Relaxed structures: Ga2TeSe

The Se and Te atoms of Ga2TeSe were arranged in different patterns on the sites that they share. All patterns used one cell of 16 atoms with 8 of these sites, and the atoms and the lattice relaxed.

Ga2TeSe (P3m1), relaxed in PBE+D3(BJ):
{"group": "P3m1", "cell": {"a": 3.934, "c": 32.565}, "sites": [["Ga", "1a", 0, 0, 0.0366], ["Ga", "1a", 0, 0, 0.4617], ["Ga", "1a", 0, 0, 0.5363], ["Ga", "1a", 0, 0, 0.9616], ["Ga", "1b", "1/3", "2/3", 0.2117], ["Ga", "1b", "1/3", "2/3", 0.287], ["Ga", "1b", "1/3", "2/3", 0.7115], ["Ga", "1b", "1/3", "2/3", 0.7865], ["Se", "1a", 0, 0, 0.1778], ["Se", "1a", 0, 0, 0.3208], ["Se", "1a", 0, 0, 0.6775], ["Se", "1b", "1/3", "2/3", 0.9277], ["Te", "1a", 0, 0, 0.8276], ["Te", "1b", "1/3", "2/3", 0.0777], ["Te", "1b", "1/3", "2/3", 0.4204], ["Te", "1b", "1/3", "2/3", 0.5775]]}

Ga2TeSe (P-6m2), P-6m2 order with 5% unlike pairs, relaxed in PBE+D3(BJ):
{"group": "P-6m2", "cell": {"a": 3.933, "c": 32.531}, "sites": [["Ga", "2g", 0, 0, 0.2019], ["Ga", "2g", 0, 0, 0.2769], ["Ga", "2h", "1/3", "2/3", 0.0377], ["Ga", "2h", "1/3", "2/3", 0.4627], ["Se", "2g", 0, 0, 0.0715], ["Se", "2h", "1/3", "2/3", 0.168], ["Te", "2g", 0, 0, 0.4213], ["Te", "2h", "1/3", "2/3", 0.3183]]}
